Relaxed structures: TaSbI

In TaSbI, every I atom was replaced by Cl or Br. Each began in the structure of TaSbI, and the atoms and the lattice relaxed within its symmetry.

TaSbBr (P3m1), held on the lattice of TaSbI, relaxed in PBE+D3(BJ) (GPAW):
{"group": "P3m1", "cell": {"a": 3.648, "c": 6.696}, "sites": [["Br", "1c", "2/3", "1/3", 0.7387], ["Sb", "1b", "1/3", "2/3", 0.2692], ["Ta", "1a", 0, 0, 0.9921]]}
